Trigonal In3AlN3Sb from first principles

This crystal was derived from In3AlN3P (P3m1; itself made from InN by substitution) by replacing P by Sb.

Method
We optimised the atoms and lattice with plane-wave r2SCAN in VASP, keeping the symmetry. For comparison we relaxed it with PBEsol (VASP) and the machine-learned potential PET-OMat-S.

Computing times, on virtual CPUs of a shared Intel Xeon server
Method | k-points | One run
r2SCAN (VASP) | 12×12×3 | not given
r2SCAN (GPAW) | 12×12×3 | 5 min on 8 CPUs
PBEsol (VASP) | 12×12×3 | not given
rMS-RPBEl (VASP) | 12×12×3 | not given
MS2 (VASP) | 12×12×3 | not given
HSE06 (VASP) | 12×12×4 | not given
PET-OMat-S | n/a | under 1 s on 1 CPU
One run is the wall time to compute the 8-atom cell from scratch, at fixed geometry with those k-points, plus any analysis of its bands, orbitals and charges, which differs between methods. HSE06 (VASP) takes its exact exchange from every second k-point along each axis.

An atom moved by 1.0 Å as the cell relaxed, so its bonds may not be those that it was built with. The cell's proportions changed by 31% as it relaxed. A machine-learned potential finds that this structure, once disturbed, distorts and gains at least 21 meV per atom. The density of states is a broadened average over interpolated bands, and can be 20% or more from the value at the Fermi level itself.

Properties
Method | Formation energy (eV/atom) | Volume per atom (Å³) | Density of states at E_F (states/eV per atom)
r2SCAN | −0.314 | 18.34 | 0.17
PBEsol | −0.230 | 17.68 | 0.24
PET-OMat-S | −0.189 | 18.40 | n/a

It has no band gap in r2SCAN. It has none in HSE06 either.

Stability
At 0 K, PET-OMat-S finds almost no stiffness against one strain.

Structure
The crystal is trigonal (P3m1). Its primitive cell in fractional coordinates:
a, b, c = 3.343, 3.343, 15.161 Å; α, β, γ = 90°, 90°, 120°
N 0 0 0.4243
N 0.6667 0.3333 0.2666
N 0.6667 0.3333 0.621
Al 0 0 0.3017
Sb 0 0 0.8681
In 0.6667 0.3333 0.1199
In 0 0 0.6787
In 0.6667 0.3333 0.4797